Relaxed structures: LaSn3

Films of LaSn3 with (111) faces were cut to different thicknesses. Each has the bulk's composition, and bare surfaces. The in-plane lattice was held at the bulk's, and all atoms relaxed.

The (111) surface of LaSn3 (Pm-3m), 5.5 Å film, relaxed in PBEsol (VASP):
8
Lattice="6.6912 0 0 -3.3456 5.7948 0 0 0 15.7311" pbc="T T F"
Sn 0 1.818 6.531
La 3.346 1.932 6.537
Sn -1.771 4.886 6.531
Sn 1.771 4.886 6.531
Sn 1.574 0.909 9.2
Sn 5.117 0.909 9.2
La 0 3.863 9.194
Sn 3.346 3.977 9.2

The (111) surface of LaSn3 (Pm-3m), 8.2 Å film, relaxed in PBEsol (VASP):
12
Lattice="6.6912 0 0 -3.3456 5.7948 0 0 0 18.4622" pbc="T T F"
Sn 0 1.897 6.459
Sn -1.702 4.846 6.459
Sn 1.702 4.846 6.459
La 3.346 1.932 6.642
Sn 1.673 0.966 9.231
Sn 5.018 0.966 9.231
La 0 3.863 9.231
Sn 3.346 3.863 9.231
La 0 0 11.82
Sn 3.346 0.034 12.003
Sn 1.702 2.88 12.003
Sn 4.989 2.88 12.003

The (111) surface of LaSn3 (Pm-3m), 10.9 Å film, relaxed in PBEsol (VASP):
16
Lattice="6.6912 0 0 -3.3456 5.7948 0 0 0 21.1934" pbc="T T F"
Sn 0 1.826 6.501
Sn -1.764 4.882 6.501
Sn 1.764 4.882 6.501
La 3.346 1.932 6.646
Sn 1.616 0.933 9.168
Sn 5.075 0.933 9.168
Sn 3.346 3.928 9.168
La 0 3.863 9.316
La 0 0 11.877
Sn -1.616 2.93 12.026
Sn 1.616 2.93 12.026
Sn 0 5.729 12.026
La 3.346 1.932 14.548
Sn 0 2.037 14.692
Sn -1.581 4.776 14.692
Sn 1.581 4.776 14.692

The (111) surface of LaSn3 (Pm-3m), 13.7 Å film, relaxed in PBEsol (VASP):
20
Lattice="6.6912 0 0 -3.3456 5.7948 0 0 0 23.9245" pbc="T T F"
Sn 0 1.925 6.466
Sn -1.678 4.832 6.466
Sn 1.678 4.832 6.466
La 3.346 1.932 6.63
Sn 1.629 0.941 9.177
Sn 5.062 0.941 9.177
Sn 3.346 3.913 9.177
La 0 3.863 9.332
La 0 0 11.962
Sn 3.346 0 11.962
Sn -1.673 2.897 11.962
Sn 1.673 2.897 11.962
La 3.346 1.932 14.593
Sn 0 1.881 14.747
Sn -1.716 4.854 14.747
Sn 1.716 4.854 14.747
La 0 3.863 17.295
Sn 1.667 0.963 17.459
Sn 5.024 0.963 17.459
Sn 3.346 3.87 17.459
